Relaxed structures: RuNiSi4

Biaxial strain was applied to RuNiSi4 in the (110) plane. Positive strain is tensile. Indices refer to the conventional cell of the ordered crystal (P4/mmm). On the cubic axes of the simpler crystal in which Ni and Ru aren't told apart, (110) is of the type {100}. The atoms and the rest of the lattice relaxed, so that the only stress is the imposed one.

RuNiSi4 (P4/mmm), -1.5% biaxial strain in the (110) plane, relaxed in PBE (VASP):
{"group": "Cmmm", "cell": {"a": 5.408, "b": 5.617, "c": 5.591}, "sites": [["Ni", "2c", 0, 0.5, 0.5], ["Ru", "2a", 0, 0, 0], ["Si", "8m", 0.25, 0.25, 0.2632]]}

RuNiSi4 (P4/mmm), +1.5% biaxial strain in the (110) plane, relaxed in PBE (VASP):
{"group": "Cmmm", "cell": {"a": 5.381, "b": 5.573, "c": 5.761}, "sites": [["Ni", "2c", 0, 0.5, 0.5], ["Ru", "2a", 0, 0, 0], ["Si", "8m", 0.25, 0.25, 0.2635]]}

RuNiSi4 (P4/mmm), +3% biaxial strain in the (110) plane, relaxed in PBE (VASP):
{"group": "Cmmm", "cell": {"a": 5.284, "b": 5.655, "c": 5.846}, "sites": [["Ni", "2c", 0, 0.5, 0.5], ["Ru", "2a", 0, 0, 0], ["Si", "8m", 0.25, 0.25, 0.2632]]}

RuNiSi4 (P4/mmm), +3% biaxial strain in the (110) plane, other dimensions held, relaxed in PBE (VASP):
{"group": "Cmmm", "cell": {"a": 5.49, "b": 5.655, "c": 5.846}, "sites": [["Ni", "2c", 0, 0.5, 0.5], ["Ru", "2a", 0, 0, 0], ["Si", "8m", 0.25, 0.25, 0.2626]]}
